Relaxed structures: Ga15SeN16

A second Se atom was put on Ga sites at different distances from the first, in Se-doped GaN. All runs used one cell of 32 atoms, in which the atoms and the lattice relaxed.

Ga15SeN16 (R3m), spin-polarized, relaxed in HSE06:
{"group": "R3m", "cell": {"a": 12.833, "c": 7.833}, "sites": [["Ga", "9b", 0.0004, 0.5002, 0.9997], ["Ga", "9b", 0.0838, 0.1676, 0.6666], ["Ga", "9b", 0.1681, 0.0841, 0.3381], ["Ga", "18c", 0.0003, 0.2534, 0.9966], ["N", "3a", 0, 0, 0.7274], ["N", "9b", 0.002, 0.501, 0.7506], ["N", "9b", 0.0838, 0.1676, 0.4156], ["N", "9b", 0.1843, 0.0921, 0.088], ["N", "18c", 0.0845, 0.4164, 0.415], ["Se", "3a", 0, 0, 0.0568]]}

Ga15SeN16 (R3m), spin-polarized, relaxed in PBEsol:
{"group": "R3m", "cell": {"a": 12.83, "c": 7.838}, "sites": [["Ga", "9b", 0.0004, 0.5002, 0.9998], ["Ga", "9b", 0.0834, 0.1668, 0.6665], ["Ga", "9b", 0.168, 0.084, 0.3386], ["Ga", "18c", 0.0005, 0.2537, 0.9965], ["N", "3a", 0, 0, 0.7285], ["N", "9b", 0.0019, 0.501, 0.7507], ["N", "9b", 0.0838, 0.1677, 0.4154], ["N", "9b", 0.185, 0.0925, 0.0889], ["N", "18c", 0.0846, 0.4166, 0.415], ["Se", "3a", 0, 0, 0.0523]]}

Ga15SeN16 (R3m), spin-polarized, relaxed in r2SCAN:
{"group": "R3m", "cell": {"a": 12.838, "c": 7.839}, "sites": [["Ga", "9b", 0.0004, 0.5002, 0.9998], ["Ga", "9b", 0.0838, 0.1675, 0.6663], ["Ga", "9b", 0.1682, 0.0841, 0.3384], ["Ga", "18c", 0.0004, 0.2536, 0.9966], ["N", "3a", 0, 0, 0.725], ["N", "9b", 0.0021, 0.501, 0.7508], ["N", "9b", 0.0838, 0.1676, 0.4155], ["N", "9b", 0.186, 0.093, 0.089], ["N", "18c", 0.0846, 0.4165, 0.415], ["Se", "3a", 0, 0, 0.0549]]}

Ga7SeN8 (Cm), close pair, relaxed in HSE06:
{"group": "Cm", "cell": {"a": 9.238, "b": 12.808, "c": 7.87, "beta": 125.39}, "sites": [["Ga", "2a", 0.0014, 0.5, 0.0027], ["Ga", "2a", 0.2415, 0, 0.4944], ["Ga", "4b", 0.1092, 0.3709, 0.7437], ["Ga", "4b", 0.1348, 0.1279, 0.7458], ["Ga", "4b", 0.2456, 0.2467, 0.4984], ["Ga", "4b", 0.3747, 0.3756, 0.2524], ["Ga", "4b", 0.3842, 0.1243, 0.2615], ["Ga", "4b", 0.4996, 0.2509, 0.0034], ["N", "2a", 0.1804, 0.5, 0.6885], ["N", "2a", 0.2558, 0, 0.7553], ["N", "2a", 0.4911, 0, 0.2408], ["N", "2a", 0.4954, 0.5, 0.2845], ["N", "4b", 0.1238, 0.3729, 0.0015], ["N", "4b", 0.1398, 0.126, 0.0016], ["N", "4b", 0.2546, 0.2549, 0.7539], ["N", "4b", 0.3645, 0.1246, 0.4947], ["N", "4b", 0.3889, 0.3571, 0.5105], ["N", "4b", 0.4995, 0.2499, 0.2502], ["Se", "2a", 0.0099, 0, 0.9453], ["Se", "2a", 0.2734, 0.5, 0.5394]]}

Ga7SeN8 (Cm), close pair, relaxed in r2SCAN:
{"group": "Cm", "cell": {"a": 9.24, "b": 12.824, "c": 7.871, "beta": 125.32}, "sites": [["Ga", "2a", 0.0003, 0.5, 0.0027], ["Ga", "2a", 0.2426, 0, 0.4947], ["Ga", "4b", 0.1092, 0.3708, 0.7446], ["Ga", "4b", 0.1358, 0.1282, 0.7469], ["Ga", "4b", 0.2457, 0.2473, 0.498], ["Ga", "4b", 0.3746, 0.3754, 0.2504], ["Ga", "4b", 0.3827, 0.1245, 0.2601], ["Ga", "4b", 0.4994, 0.2502, 0.0032], ["N", "2a", 0.1856, 0.5, 0.6997], ["N", "2a", 0.2547, 0, 0.7535], ["N", "2a", 0.4821, 0, 0.2334], ["N", "2a", 0.4962, 0.5, 0.2809], ["N", "4b", 0.1236, 0.3734, 0.0021], ["N", "4b", 0.1383, 0.1289, 0.0009], ["N", "4b", 0.2546, 0.2551, 0.7534], ["N", "4b", 0.3649, 0.1249, 0.4951], ["N", "4b", 0.3908, 0.3571, 0.5092], ["N", "4b", 0.4997, 0.2498, 0.2504], ["Se", "2a", 0.0078, 0, 0.9487], ["Se", "2a", 0.2797, 0.5, 0.5438]]}

Ga7SeN8 (Cm), middle pair, relaxed in HSE06:
{"group": "Cm", "cell": {"a": 8.991, "b": 13.111, "c": 7.793, "beta": 124.12}, "sites": [["Ga", "2a", 0.2537, 0, 0.5106], ["Ga", "2a", 0.4967, 0, 0.9916], ["Ga", "4b", 0.1226, 0.3728, 0.7423], ["Ga", "4b", 0.1235, 0.1286, 0.7512], ["Ga", "4b", 0.2478, 0.2438, 0.5012], ["Ga", "4b", 0.3717, 0.3711, 0.2495], ["Ga", "4b", 0.3731, 0.1287, 0.2543], ["Ga", "4b", 0.4984, 0.2445, 0.998], ["N", "2a", 0.2046, 0.5, 0.6796], ["N", "2a", 0.2452, 0, 0.7571], ["N", "2a", 0.4867, 0, 0.2379], ["N", "2a", 0.4984, 0.5, 0.2815], ["N", "4b", 0.0026, 0.2503, 0.2517], ["N", "4b", 0.1261, 0.3792, 0.9965], ["N", "4b", 0.1362, 0.1429, 0.0047], ["N", "4b", 0.2519, 0.2504, 0.7525], ["N", "4b", 0.3724, 0.1229, 0.5036], ["N", "4b", 0.3821, 0.3565, 0.5043], ["Se", "2a", 0.0641, 0, 0.0725], ["Se", "2a", 0.2355, 0.5, 0.479]]}

Ga7SeN8 (Cm), middle pair, relaxed in PBEsol:
{"group": "Cm", "cell": {"a": 9.025, "b": 13.06, "c": 7.817, "beta": 124.27}, "sites": [["Ga", "2a", 0.2528, 0, 0.5082], ["Ga", "2a", 0.4965, 0, 0.9921], ["Ga", "4b", 0.1217, 0.3725, 0.7435], ["Ga", "4b", 0.1249, 0.128, 0.7505], ["Ga", "4b", 0.2474, 0.2441, 0.5007], ["Ga", "4b", 0.371, 0.3714, 0.2489], ["Ga", "4b", 0.3737, 0.1281, 0.2539], ["Ga", "4b", 0.498, 0.2451, 0.9978], ["N", "2a", 0.2067, 0.5, 0.6877], ["N", "2a", 0.2462, 0, 0.7556], ["N", "2a", 0.4822, 0, 0.2329], ["N", "2a", 0.4966, 0.5, 0.2846], ["N", "4b", 0.0025, 0.25, 0.2512], ["N", "4b", 0.1255, 0.3785, 0.9968], ["N", "4b", 0.1365, 0.1422, 0.0027], ["N", "4b", 0.252, 0.2506, 0.7521], ["N", "4b", 0.3726, 0.1232, 0.5029], ["N", "4b", 0.3835, 0.3569, 0.5046], ["Se", "2a", 0.0634, 0, 0.0715], ["Se", "2a", 0.2386, 0.5, 0.4859]]}

Ga7SeN8 (Cm), middle pair, relaxed in r2SCAN:
{"group": "Cm", "cell": {"a": 9.043, "b": 13.089, "c": 7.817, "beta": 124.36}, "sites": [["Ga", "2a", 0.2531, 0, 0.5089], ["Ga", "2a", 0.4972, 0, 0.9927], ["Ga", "4b", 0.1204, 0.3719, 0.7435], ["Ga", "4b", 0.125, 0.1284, 0.7501], ["Ga", "4b", 0.2477, 0.2443, 0.5004], ["Ga", "4b", 0.3716, 0.3713, 0.2489], ["Ga", "4b", 0.3736, 0.1288, 0.2541], ["Ga", "4b", 0.4982, 0.2451, 0.9978], ["N", "2a", 0.2008, 0.5, 0.6852], ["N", "2a", 0.2465, 0, 0.7564], ["N", "2a", 0.4848, 0, 0.236], ["N", "2a", 0.497, 0.5, 0.2832], ["N", "4b", 0.0028, 0.2501, 0.2509], ["N", "4b", 0.1254, 0.3786, 0.9972], ["N", "4b", 0.1376, 0.1433, 0.0028], ["N", "4b", 0.2523, 0.2511, 0.7519], ["N", "4b", 0.3717, 0.1233, 0.5026], ["N", "4b", 0.3852, 0.3552, 0.5037], ["Se", "2a", 0.064, 0, 0.0714], ["Se", "2a", 0.2353, 0.5, 0.4879]]}

Ga7SeN8 (Cm), far pair, relaxed in HSE06:
{"group": "Cm", "cell": {"a": 9.145, "b": 12.895, "c": 7.716, "beta": 123.3}, "sites": [["Ga", "2a", 0.2414, 0, 0.4949], ["Ga", "2a", 0.2493, 0.5, 0.49], ["Ga", "4b", 0.0085, 0.255, 0.0024], ["Ga", "4b", 0.1148, 0.1262, 0.7421], ["Ga", "4b", 0.1263, 0.3723, 0.7484], ["Ga", "4b", 0.2526, 0.2505, 0.5028], ["Ga", "4b", 0.3774, 0.1238, 0.261], ["Ga", "4b", 0.3878, 0.3716, 0.2582], ["N", "2a", 0.2943, 0, 0.2956], ["N", "2a", 0.3128, 0.5, 0.2942], ["N", "2a", 0.4899, 0, 0.7651], ["N", "2a", 0.4925, 0.5, 0.7461], ["N", "4b", 0.1276, 0.3741, 0.4957], ["N", "4b", 0.1314, 0.1283, 0.504], ["N", "4b", 0.2503, 0.2501, 0.2488], ["N", "4b", 0.3591, 0.3479, 0.9931], ["N", "4b", 0.3607, 0.1188, 0.9834], ["N", "4b", 0.4957, 0.2495, 0.7437], ["Se", "2a", 0.4228, 0.5, 0.9437], ["Se", "2a", 0.4834, 0, 0.0014]]}

Ga7SeN8 (Cm), far pair, relaxed in PBEsol:
{"group": "Cm", "cell": {"a": 9.146, "b": 12.909, "c": 7.74, "beta": 123.64}, "sites": [["Ga", "2a", 0.2434, 0, 0.4966], ["Ga", "2a", 0.2486, 0.5, 0.4919], ["Ga", "4b", 0.0079, 0.2541, 0.0024], ["Ga", "4b", 0.1168, 0.127, 0.7427], ["Ga", "4b", 0.1253, 0.3731, 0.748], ["Ga", "4b", 0.2521, 0.2504, 0.5026], ["Ga", "4b", 0.3769, 0.1243, 0.2598], ["Ga", "4b", 0.3869, 0.3713, 0.2586], ["N", "2a", 0.2928, 0, 0.2943], ["N", "2a", 0.302, 0.5, 0.284], ["N", "2a", 0.4928, 0, 0.7652], ["N", "2a", 0.4954, 0.5, 0.739], ["N", "4b", 0.1275, 0.3739, 0.4961], ["N", "4b", 0.1307, 0.1277, 0.5029], ["N", "4b", 0.2503, 0.2502, 0.2497], ["N", "4b", 0.3591, 0.3498, 0.9951], ["N", "4b", 0.3612, 0.1237, 0.9863], ["N", "4b", 0.4956, 0.2494, 0.744], ["Se", "2a", 0.426, 0.5, 0.9425], ["Se", "2a", 0.4888, 0, 0.0086]]}

Ga7SeN8 (Cm), far pair, relaxed in r2SCAN:
{"group": "Cm", "cell": {"a": 9.154, "b": 12.904, "c": 7.735, "beta": 123.44}, "sites": [["Ga", "2a", 0.242, 0, 0.4951], ["Ga", "2a", 0.249, 0.5, 0.4903], ["Ga", "4b", 0.0084, 0.2544, 0.0026], ["Ga", "4b", 0.1157, 0.1267, 0.742], ["Ga", "4b", 0.1259, 0.3724, 0.7482], ["Ga", "4b", 0.2524, 0.2504, 0.5028], ["Ga", "4b", 0.3773, 0.1241, 0.2608], ["Ga", "4b", 0.3874, 0.3715, 0.2587], ["N", "2a", 0.2951, 0, 0.2965], ["N", "2a", 0.3096, 0.5, 0.2914], ["N", "2a", 0.4909, 0, 0.7637], ["N", "2a", 0.4941, 0.5, 0.7414], ["N", "4b", 0.1277, 0.374, 0.496], ["N", "4b", 0.1312, 0.1281, 0.5035], ["N", "4b", 0.2502, 0.25, 0.2495], ["N", "4b", 0.3581, 0.3479, 0.9945], ["N", "4b", 0.3605, 0.1214, 0.9847], ["N", "4b", 0.4955, 0.2495, 0.744], ["Se", "2a", 0.4245, 0.5, 0.9424], ["Se", "2a", 0.4847, 0, 0.0032]]}
